Relaxed structures: InGaSe2

In InGaSe2, one In atom in 8 was replaced by Zn or Pb. All runs used one cell of 32 atoms, in which the atoms and the lattice relaxed.

Zn substituting for In in InGaSe2 (P-6m2), 1 in 8, spin-polarized, relaxed in PBE+D3(BJ) (GPAW):
{"group": "P3m1", "cell": {"a": 7.791, "c": 16.081}, "sites": [["Ga", "1a", 0, 0, 0.4224], ["Ga", "1a", 0, 0, 0.5757], ["Ga", "3d", 0, 0.5, 0.5753], ["Ga", "3d", 0.5, 0.0001, 0.4224], ["In", "1b", "1/3", "2/3", 0.9311], ["In", "3d", 0.3352, 0.1676, 0.9137], ["In", "3d", 0.3355, 0.1677, 0.0859], ["Se", "1a", 0, 0, 0.168], ["Se", "1a", 0, 0, 0.8305], ["Se", "1b", "1/3", "2/3", 0.3532], ["Se", "1b", "1/3", "2/3", 0.6448], ["Se", "3d", 0.0102, 0.5051, 0.8336], ["Se", "3d", 0.0103, 0.5052, 0.1645], ["Se", "3d", 0.3335, 0.1667, 0.353], ["Se", "3d", 0.3338, 0.1669, 0.645], ["Zn", "1b", "1/3", "2/3", 0.0942]]}
